Relaxed structures: Sn

A uniaxial stress strained pure Sn along [001]. Positive strain is tensile. The atoms and the rest of the lattice relaxed, so that the only stress is the imposed one.

Sn (I41/amd), relaxed in SG4 (VASP):
{"group": "I4_1/amd", "origin": 2, "cell": {"a": 5.799, "c": 3.161}, "sites": [["Sn", "4a", 0, 0.25, 0.875]]}

Sn (I41/amd), -1.2% uniaxial strain along [001], relaxed in r2SCAN (VASP):
{"group": "I4_1/amd", "origin": 2, "cell": {"a": 5.884, "c": 3.177}, "sites": [["Sn", "4a", 0, 0.25, 0.875]]}

Sn (I41/amd), -1.2% uniaxial strain along [001], relaxed in PBEsol (VASP):
{"group": "I4_1/amd", "origin": 2, "cell": {"a": 5.843, "c": 3.139}, "sites": [["Sn", "4a", 0, 0.25, 0.875]]}

Sn (I41/amd), -1.2% uniaxial strain along [001], relaxed in SG4 (VASP):
{"group": "I4_1/amd", "origin": 2, "cell": {"a": 5.823, "c": 3.123}, "sites": [["Sn", "4a", 0, 0.25, 0.875]]}

Sn (I41/amd), +1.2% uniaxial strain along [001], relaxed in r2SCAN (VASP):
{"group": "I4_1/amd", "origin": 2, "cell": {"a": 5.844, "c": 3.254}, "sites": [["Sn", "4a", 0, 0.25, 0.875]]}

Sn (I41/amd), +1.2% uniaxial strain along [001], relaxed in PBEsol (VASP):
{"group": "I4_1/amd", "origin": 2, "cell": {"a": 5.8, "c": 3.215}, "sites": [["Sn", "4a", 0, 0.25, 0.875]]}

Sn (I41/amd), +1.2% uniaxial strain along [001], relaxed in SG4 (VASP):
{"group": "I4_1/amd", "origin": 2, "cell": {"a": 5.781, "c": 3.199}, "sites": [["Sn", "4a", 0, 0.25, 0.875]]}

Sn (I41/amd), +2.4% uniaxial strain along [001], relaxed in r2SCAN (VASP):
{"group": "I4_1/amd", "origin": 2, "cell": {"a": 5.828, "c": 3.292}, "sites": [["Sn", "4a", 0, 0.25, 0.875]]}

Sn (I41/amd), +2.4% uniaxial strain along [001], relaxed in PBEsol (VASP):
{"group": "I4_1/amd", "origin": 2, "cell": {"a": 5.784, "c": 3.253}, "sites": [["Sn", "4a", 0, 0.25, 0.875]]}

Sn (I41/amd), +2.4% uniaxial strain along [001], relaxed in SG4 (VASP):
{"group": "I4_1/amd", "origin": 2, "cell": {"a": 5.764, "c": 3.237}, "sites": [["Sn", "4a", 0, 0.25, 0.875]]}

Sn (I41/amd), +2.4% uniaxial strain along [001], other dimensions held, relaxed in r2SCAN (VASP):
{"group": "I4_1/amd", "origin": 2, "cell": {"a": 5.861, "c": 3.292}, "sites": [["Sn", "4a", 0, 0.25, 0.875]]}

Sn (I41/amd), +2.4% uniaxial strain along [001], other dimensions held, relaxed in PBEsol (VASP):
{"group": "I4_1/amd", "origin": 2, "cell": {"a": 5.817, "c": 3.253}, "sites": [["Sn", "4a", 0, 0.25, 0.875]]}

Sn (I41/amd), +2.4% uniaxial strain along [001], other dimensions held, relaxed in SG4 (VASP):
{"group": "I4_1/amd", "origin": 2, "cell": {"a": 5.799, "c": 3.237}, "sites": [["Sn", "4a", 0, 0.25, 0.875]]}
